Relaxed structures: B2PSb

Hydrostatic pressure was applied to B2PSb. The atoms and the lattice relaxed at each pressure.

B2PSb (P-4m2), relaxed in PBEsol (VASP):
{"group": "P-4m2", "cell": {"a": 3.432, "c": 4.92}, "sites": [["B", "2g", 0, 0.5, 0.2146], ["P", "1a", 0, 0, 0], ["Sb", "1c", 0.5, 0.5, 0.5]]}

B2PSb (P-4m2), relaxed in rSCAN (GPAW):
{"group": "P-4m2", "cell": {"a": 3.439, "c": 4.925}, "sites": [["B", "2g", 0, 0.5, 0.2171], ["P", "1a", 0, 0, 0], ["Sb", "1c", 0.5, 0.5, 0.5]]}

B2PSb (P-4m2), at 2 GPa, relaxed in PBEsol (VASP):
{"group": "P-4m2", "cell": {"a": 3.415, "c": 4.896}, "sites": [["B", "2g", 0, 0.5, 0.2142], ["P", "1a", 0, 0, 0], ["Sb", "1c", 0.5, 0.5, 0.5]]}

B2PSb (P-4m2), at 2 GPa, relaxed in LDA (GPAW):
{"group": "P-4m2", "cell": {"a": 3.385, "c": 4.846}, "sites": [["B", "2g", 0, 0.5, 0.2159], ["P", "1a", 0, 0, 0], ["Sb", "1c", 0.5, 0.5, 0.5]]}

B2PSb (P-4m2), at 2 GPa, relaxed in rSCAN (GPAW):
{"group": "P-4m2", "cell": {"a": 3.422, "c": 4.901}, "sites": [["B", "2g", 0, 0.5, 0.2167], ["P", "1a", 0, 0, 0], ["Sb", "1c", 0.5, 0.5, 0.5]]}

B2PSb (P-4m2), at 4 GPa, relaxed in PBEsol (VASP):
{"group": "P-4m2", "cell": {"a": 3.399, "c": 4.874}, "sites": [["B", "2g", 0, 0.5, 0.2138], ["P", "1a", 0, 0, 0], ["Sb", "1c", 0.5, 0.5, 0.5]]}

B2PSb (P-4m2), at 4 GPa, relaxed in LDA (GPAW):
{"group": "P-4m2", "cell": {"a": 3.37, "c": 4.825}, "sites": [["B", "2g", 0, 0.5, 0.2156], ["P", "1a", 0, 0, 0], ["Sb", "1c", 0.5, 0.5, 0.5]]}

B2PSb (P-4m2), at 4 GPa, relaxed in rSCAN (GPAW):
{"group": "P-4m2", "cell": {"a": 3.406, "c": 4.88}, "sites": [["B", "2g", 0, 0.5, 0.2163], ["P", "1a", 0, 0, 0], ["Sb", "1c", 0.5, 0.5, 0.5]]}

B2PSb (P-4m2), at 6 GPa, relaxed in PBEsol (VASP):
{"group": "P-4m2", "cell": {"a": 3.384, "c": 4.854}, "sites": [["B", "2g", 0, 0.5, 0.2135], ["P", "1a", 0, 0, 0], ["Sb", "1c", 0.5, 0.5, 0.5]]}

B2PSb (P-4m2), at 6 GPa, relaxed in LDA (GPAW):
{"group": "P-4m2", "cell": {"a": 3.356, "c": 4.805}, "sites": [["B", "2g", 0, 0.5, 0.2153], ["P", "1a", 0, 0, 0], ["Sb", "1c", 0.5, 0.5, 0.5]]}

B2PSb (P-4m2), at 6 GPa, relaxed in rSCAN (GPAW):
{"group": "P-4m2", "cell": {"a": 3.39, "c": 4.859}, "sites": [["B", "2g", 0, 0.5, 0.216], ["P", "1a", 0, 0, 0], ["Sb", "1c", 0.5, 0.5, 0.5]]}

B2PSb (P-4m2), at 8 GPa, relaxed in PBEsol (VASP):
{"group": "P-4m2", "cell": {"a": 3.37, "c": 4.834}, "sites": [["B", "2g", 0, 0.5, 0.2131], ["P", "1a", 0, 0, 0], ["Sb", "1c", 0.5, 0.5, 0.5]]}

B2PSb (P-4m2), at 8 GPa, relaxed in LDA (GPAW):
{"group": "P-4m2", "cell": {"a": 3.342, "c": 4.786}, "sites": [["B", "2g", 0, 0.5, 0.215], ["P", "1a", 0, 0, 0], ["Sb", "1c", 0.5, 0.5, 0.5]]}

B2PSb (P-4m2), at 8 GPa, relaxed in rSCAN (GPAW):
{"group": "P-4m2", "cell": {"a": 3.376, "c": 4.84}, "sites": [["B", "2g", 0, 0.5, 0.2157], ["P", "1a", 0, 0, 0], ["Sb", "1c", 0.5, 0.5, 0.5]]}
